Relaxed structures: Pt

One point defect at a time was put into pure Pt: Pt vacancy; B interstitial; N interstitial. The perfect cell has 27 atoms. Its lattice was held, and the atoms relaxed.

A neutral Pt vacancy in Pt (Fm-3m), 27-atom cell, relaxed in PBE (VASP):
{"group": "Fm-3m", "cell": {"a": 11.901}, "sites": [["Pt", "24e", 0, 0, 0.3321], ["Pt", "32f", 0.1667, 0.1667, 0.3333], ["Pt", "48h", 0, 0.163, 0.163]]}

A neutral B interstitial in Pt (Fm-3m), 27-atom cell, relaxed in PBE (VASP):
{"group": "Fm-3m", "cell": {"a": 11.901}, "sites": [["B", "4b", 0, 0, 0.5], ["Pt", "4a", 0, 0, 0], ["Pt", "24e", 0, 0, 0.3256], ["Pt", "32f", 0.1675, 0.1675, 0.3325], ["Pt", "48h", 0, 0.1668, 0.1668]]}

A neutral N interstitial in Pt (Fm-3m), 27-atom cell, relaxed in PBE (VASP):
{"group": "F-43m", "cell": {"a": 11.901}, "sites": [["N", "4a", 0, 0, 0], ["Pt", "4c", 0.25, 0.25, 0.25], ["Pt", "16e", 0.0829, 0.0829, 0.5829], ["Pt", "16e", 0.0923, 0.0923, 0.9077], ["Pt", "24g", 0.0834, 0.25, 0.75], ["Pt", "48h", 0.0836, 0.0836, 0.2504]]}
